Relaxed structures: Sc2Ni6B

A uniaxial stress strained Sc2Ni6B along [110]. Positive strain is tensile. Indices refer to the conventional cell of the ordered crystal (Fm-3m). The atoms and the rest of the lattice relaxed, so that the only stress is the imposed one.

Sc2Ni6B (Fm-3m), relaxed in PBEsol:
{"group": "Fm-3m", "cell": {"a": 7.479}, "sites": [["B", "4a", 0, 0, 0], ["Ni", "24e", 0, 0, 0.2617], ["Sc", "8c", 0.25, 0.25, 0.25]]}

Sc2Ni6B (Fm-3m), relaxed in HSE12s:
{"group": "Fm-3m", "cell": {"a": 7.497}, "sites": [["B", "4a", 0, 0, 0], ["Ni", "24e", 0, 0, 0.2595], ["Sc", "8c", 0.25, 0.25, 0.25]]}

Sc2Ni6B (Fm-3m), relaxed in HSE06:
{"group": "Fm-3m", "cell": {"a": 7.514}, "sites": [["B", "4a", 0, 0, 0], ["Ni", "24e", 0, 0, 0.2601], ["Sc", "8c", 0.25, 0.25, 0.25]]}

Sc2Ni6B (Fm-3m), +0.8% uniaxial strain along [110], relaxed in r2SCAN:
{"group": "Immm", "cell": {"a": 5.261, "b": 5.353, "c": 7.515}, "sites": [["B", "2a", 0, 0, 0], ["Ni", "4i", 0, 0, 0.2613], ["Ni", "8n", 0.241, 0.236, 0.5], ["Sc", "4j", 0, 0.5, 0.2528]]}

Sc2Ni6B (Fm-3m), +0.8% uniaxial strain along [110], relaxed in PBEsol:
{"group": "Immm", "cell": {"a": 5.238, "b": 5.33, "c": 7.483}, "sites": [["B", "2a", 0, 0, 0], ["Ni", "4i", 0, 0, 0.2617], ["Ni", "8n", 0.2408, 0.2356, 0.5], ["Sc", "4j", 0, 0.5, 0.253]]}

Sc2Ni6B (Fm-3m), +0.8% uniaxial strain along [110], relaxed in HSE12s:
{"group": "Immm", "cell": {"a": 5.218, "b": 5.344, "c": 7.532}, "sites": [["B", "2a", 0, 0, 0], ["Ni", "4i", 0, 0, 0.2591], ["Ni", "8n", 0.243, 0.2372, 0.5], ["Sc", "4j", 0, 0.5, 0.2532]]}

Sc2Ni6B (Fm-3m), +0.8% uniaxial strain along [110], relaxed in HSE06:
{"group": "Immm", "cell": {"a": 5.236, "b": 5.356, "c": 7.541}, "sites": [["B", "2a", 0, 0, 0], ["Ni", "4i", 0, 0, 0.2596], ["Ni", "8n", 0.2426, 0.2367, 0.5], ["Sc", "4j", 0, 0.5, 0.2532]]}

Sc2Ni6B (Fm-3m), +1.6% uniaxial strain along [110], relaxed in r2SCAN:
{"group": "Immm", "cell": {"a": 5.238, "b": 5.396, "c": 7.496}, "sites": [["B", "2a", 0, 0, 0], ["Ni", "4i", 0, 0, 0.2617], ["Ni", "8n", 0.2426, 0.2347, 0.5], ["Sc", "4j", 0, 0.5, 0.2545]]}

Sc2Ni6B (Fm-3m), +1.6% uniaxial strain along [110], relaxed in PBEsol:
{"group": "Immm", "cell": {"a": 5.213, "b": 5.373, "c": 7.467}, "sites": [["B", "2a", 0, 0, 0], ["Ni", "4i", 0, 0, 0.262], ["Ni", "8n", 0.2424, 0.2341, 0.5], ["Sc", "4j", 0, 0.5, 0.2548]]}

Sc2Ni6B (Fm-3m), +1.6% uniaxial strain along [110], relaxed in HSE12s:
{"group": "Immm", "cell": {"a": 5.208, "b": 5.386, "c": 7.49}, "sites": [["B", "2a", 0, 0, 0], ["Ni", "4i", 0, 0, 0.2594], ["Ni", "8n", 0.244, 0.2367, 0.5], ["Sc", "4j", 0, 0.5, 0.2538]]}

Sc2Ni6B (Fm-3m), +1.6% uniaxial strain along [110], relaxed in HSE06:
{"group": "Immm", "cell": {"a": 5.223, "b": 5.398, "c": 7.504}, "sites": [["B", "2a", 0, 0, 0], ["Ni", "4i", 0, 0, 0.26], ["Ni", "8n", 0.2437, 0.2361, 0.5], ["Sc", "4j", 0, 0.5, 0.2541]]}

Sc2Ni6B (Fm-3m), +2.4% uniaxial strain along [110], relaxed in r2SCAN:
{"group": "Immm", "cell": {"a": 5.221, "b": 5.438, "c": 7.471}, "sites": [["B", "2a", 0, 0, 0], ["Ni", "4i", 0, 0, 0.2621], ["Ni", "8n", 0.2441, 0.2336, 0.5], ["Sc", "4j", 0, 0.5, 0.2559]]}

Sc2Ni6B (Fm-3m), +2.4% uniaxial strain along [110], relaxed in PBEsol:
{"group": "Immm", "cell": {"a": 5.196, "b": 5.415, "c": 7.441}, "sites": [["B", "2a", 0, 0, 0], ["Ni", "4i", 0, 0, 0.2624], ["Ni", "8n", 0.2439, 0.233, 0.5], ["Sc", "4j", 0, 0.5, 0.2563]]}

Sc2Ni6B (Fm-3m), +2.4% uniaxial strain along [110], relaxed in HSE12s:
{"group": "Immm", "cell": {"a": 5.197, "b": 5.429, "c": 7.457}, "sites": [["B", "2a", 0, 0, 0], ["Ni", "4i", 0, 0, 0.2598], ["Ni", "8n", 0.2448, 0.2363, 0.5], ["Sc", "4j", 0, 0.5, 0.2544]]}

Sc2Ni6B (Fm-3m), +2.4% uniaxial strain along [110], relaxed in HSE06:
{"group": "Immm", "cell": {"a": 5.212, "b": 5.441, "c": 7.472}, "sites": [["B", "2a", 0, 0, 0], ["Ni", "4i", 0, 0, 0.2605], ["Ni", "8n", 0.2447, 0.2355, 0.5], ["Sc", "4j", 0, 0.5, 0.2549]]}

Sc2Ni6B (Fm-3m), +2.4% uniaxial strain along [110], other dimensions held, relaxed in r2SCAN:
{"group": "Immm", "cell": {"a": 5.311, "b": 5.438, "c": 7.51}, "sites": [["B", "2a", 0, 0, 0], ["Ni", "4i", 0, 0, 0.2621], ["Ni", "8n", 0.2429, 0.2361, 0.5], ["Sc", "4j", 0, 0.5, 0.2537]]}

Sc2Ni6B (Fm-3m), +2.4% uniaxial strain along [110], other dimensions held, relaxed in PBEsol:
{"group": "Immm", "cell": {"a": 5.288, "b": 5.415, "c": 7.479}, "sites": [["B", "2a", 0, 0, 0], ["Ni", "4i", 0, 0, 0.2625], ["Ni", "8n", 0.2426, 0.2356, 0.5], ["Sc", "4j", 0, 0.5, 0.254]]}

Sc2Ni6B (Fm-3m), +2.4% uniaxial strain along [110], other dimensions held, relaxed in HSE12s:
{"group": "Immm", "cell": {"a": 5.301, "b": 5.429, "c": 7.497}, "sites": [["B", "2a", 0, 0, 0], ["Ni", "4i", 0, 0, 0.2597], ["Ni", "8n", 0.2446, 0.2384, 0.5], ["Sc", "4j", 0, 0.5, 0.2531]]}

Sc2Ni6B (Fm-3m), +2.4% uniaxial strain along [110], other dimensions held, relaxed in HSE06:
{"group": "Immm", "cell": {"a": 5.313, "b": 5.441, "c": 7.514}, "sites": [["B", "2a", 0, 0, 0], ["Ni", "4i", 0, 0, 0.2604], ["Ni", "8n", 0.2442, 0.2377, 0.5], ["Sc", "4j", 0, 0.5, 0.2534]]}
